Relaxed structures: CsRbS2

One point defect at a time was put into CsRbS2: Rb vacancy; Cs vacancy. The perfect cell has 32 atoms. Its lattice was held, and the atoms relaxed.

CsRbS2 (Imm2), relaxed in r2SCAN+rVV10:
{"group": "Imm2", "cell": {"a": 5.003, "b": 7.206, "c": 8.694}, "sites": [["Cs", "2a", 0, 0, 0.0117], ["Rb", "2a", 0, 0, 0.5436], ["S", "4d", 0, 0.3532, 0.2697]]}

A neutral Rb vacancy in CsRbS2 (Imm2), 32-atom cell, spin-polarized, relaxed in r2SCAN:
{"group": "Fmm2", "cell": {"a": 14.484, "b": 20.366, "c": 17.582}, "sites": [["Cs", "4a", 0, 0, 0.5206], ["Cs", "4a", 0, 0, 0.9884], ["Cs", "8c", 0, 0.2362, 0.9865], ["Cs", "16e", 0.2417, 0.1185, 0.746], ["Rb", "4a", 0, 0, 0.232], ["Rb", "8c", 0, 0.2417, 0.2273], ["Rb", "16e", 0.2434, 0.1291, 0.4769], ["S", "8d", 0.1644, 0, 0.3719], ["S", "8d", 0.1908, 0, 0.8788], ["S", "16e", 0.0718, 0.1425, 0.6085], ["S", "16e", 0.0729, 0.1197, 0.1157], ["S", "16e", 0.1772, 0.2498, 0.3595]]}

A neutral Rb vacancy in CsRbS2 (Imm2), 32-atom cell, spin-polarized, relaxed in PBEsol:
{"group": "Fmm2", "cell": {"a": 14.219, "b": 20.069, "c": 17.338}, "sites": [["Cs", "4a", 0, 0, 0.5214], ["Cs", "4a", 0, 0, 0.9895], ["Cs", "8c", 0, 0.2379, 0.9885], ["Cs", "16e", 0.2417, 0.1187, 0.7467], ["Rb", "4a", 0, 0, 0.2311], ["Rb", "8c", 0, 0.2423, 0.2263], ["Rb", "16e", 0.2432, 0.1287, 0.4765], ["S", "8d", 0.1634, 0, 0.3716], ["S", "8d", 0.1893, 0, 0.8774], ["S", "16e", 0.0733, 0.1415, 0.6087], ["S", "16e", 0.0741, 0.1199, 0.1151], ["S", "16e", 0.1761, 0.2499, 0.3596]]}

A neutral Rb vacancy in CsRbS2 (Imm2), 32-atom cell, spin-polarized, relaxed in r2SCAN+rVV10:
{"group": "Fmm2", "cell": {"a": 14.412, "b": 20.014, "c": 17.389}, "sites": [["Cs", "4a", 0, 0, 0.5191], ["Cs", "4a", 0, 0, 0.9856], ["Cs", "8c", 0, 0.2362, 0.9847], ["Cs", "16e", 0.2423, 0.1179, 0.7444], ["Rb", "4a", 0, 0, 0.2337], ["Rb", "8c", 0, 0.2413, 0.2294], ["Rb", "16e", 0.2441, 0.1294, 0.479], ["S", "8d", 0.1638, 0, 0.3719], ["S", "8d", 0.1908, 0, 0.879], ["S", "16e", 0.0722, 0.1429, 0.6091], ["S", "16e", 0.0731, 0.1194, 0.1152], ["S", "16e", 0.177, 0.2497, 0.3592]]}

A neutral Cs vacancy in CsRbS2 (Imm2), 32-atom cell, spin-polarized, relaxed in r2SCAN:
{"group": "Fmm2", "cell": {"a": 14.484, "b": 20.366, "c": 17.582}, "sites": [["Cs", "4a", 0, 0, 0.4939], ["Cs", "8c", 0, 0.2453, 0.4953], ["Cs", "16e", 0.2489, 0.1263, 0.2454], ["Rb", "4a", 0, 0, 0.2108], ["Rb", "4a", 0, 0, 0.733], ["Rb", "8c", 0, 0.2443, 0.7315], ["Rb", "16e", 0.2397, 0.1212, 0.9758], ["S", "8d", 0.1752, 0, 0.3616], ["S", "8d", 0.1795, 0, 0.86], ["S", "16e", 0.0717, 0.1326, 0.1177], ["S", "16e", 0.0729, 0.1226, 0.6168], ["S", "16e", 0.1772, 0.2491, 0.3669]]}

A neutral Cs vacancy in CsRbS2 (Imm2), 32-atom cell, spin-polarized, relaxed in PBEsol:
{"group": "Fmm2", "cell": {"a": 14.219, "b": 20.069, "c": 17.338}, "sites": [["Cs", "4a", 0, 0, 0.4941], ["Cs", "8c", 0, 0.2448, 0.4967], ["Cs", "16e", 0.2485, 0.1265, 0.2463], ["Rb", "4a", 0, 0, 0.207], ["Rb", "4a", 0, 0, 0.7323], ["Rb", "8c", 0, 0.2442, 0.7308], ["Rb", "16e", 0.2387, 0.1208, 0.9757], ["S", "8d", 0.1736, 0, 0.3607], ["S", "8d", 0.1787, 0, 0.8596], ["S", "16e", 0.0732, 0.1342, 0.1181], ["S", "16e", 0.074, 0.122, 0.6166], ["S", "16e", 0.1761, 0.2491, 0.3673]]}

A neutral Cs vacancy in CsRbS2 (Imm2), 32-atom cell, spin-polarized, relaxed in r2SCAN+rVV10:
{"group": "Fmm2", "cell": {"a": 14.412, "b": 20.014, "c": 17.389}, "sites": [["Cs", "4a", 0, 0, 0.4916], ["Cs", "8c", 0, 0.247, 0.4935], ["Cs", "16e", 0.2498, 0.1261, 0.2437], ["Rb", "4a", 0, 0, 0.2172], ["Rb", "4a", 0, 0, 0.7336], ["Rb", "8c", 0, 0.2449, 0.7326], ["Rb", "16e", 0.2406, 0.1211, 0.9776], ["S", "8d", 0.1762, 0, 0.3622], ["S", "8d", 0.1776, 0, 0.8604], ["S", "16e", 0.072, 0.1308, 0.1178], ["S", "16e", 0.0732, 0.1232, 0.6156], ["S", "16e", 0.1769, 0.249, 0.3666]]}
